Co3TeO6 (R-3)

This crystal was built from Mn3TeO6 (R-3) by replacing Mn by Co.

We optimised the atoms and lattice with plane-wave PBEsol in VASP, keeping the symmetry. For comparison we relaxed it with the machine-learned potential CHGNet 0.3.0.

Computing times, on virtual CPUs of a shared Intel Xeon server
Method | k-points | One run
PBEsol (VASP) | 5×5×5 | 3.2 min on 6 CPUs
CHGNet 0.3.0 | n/a | under 1 s on 1 CPU
One run is the wall time to compute the 20-atom cell from scratch, at fixed geometry with those k-points, plus any analysis of its bands, orbitals and charges, which differs between methods.

PBEsol often misses the gap of magnetic compounds like this one. Bulk Co3TeO6 was computed with parallel spins. At its relaxed geometry under PBEsol, the lower of two antiparallel starts ends about 55 meV per magnetic atom higher, and no other order was tried.

{"space_group": "R-3 (No. 148, hexagonal axes)", "abc_angstrom": [8.264, 8.264, 10.943], "angles": [90, 90, 120], "sites": [["O", "18f", 0.1968, 0.0278, 0.1151], ["O", "18f", 0.1775, 0.2102, 0.4002], ["Co", "18f", 0.1944, 0.2327, 0.224], ["Te", "3b", 0, 0, 0.5], ["Te", "3a", 0, 0, 0]]}

Co has 5 O at 1.94 to 2.08 Å; Te has 6 O at 1.95 to 1.98 Å.

Property | Method and value
Formation energy (eV/atom) | PBEsol gives −0.832
Spin moment per atom (μB) | PBEsol gives 0.90
Volume per atom (Å³) | PBEsol gives 10.79, CHGNet 0.3.0 gives 11.58
Bulk modulus (GPa) | CHGNet 0.3.0 gives 73

It has no band gap in PBEsol.

A sample of this composition has been made, with a cell that fits R3 (Selb et al., 2021).

At 0 K, CHGNet 0.3.0 finds no imaginary vibration at the zone centre.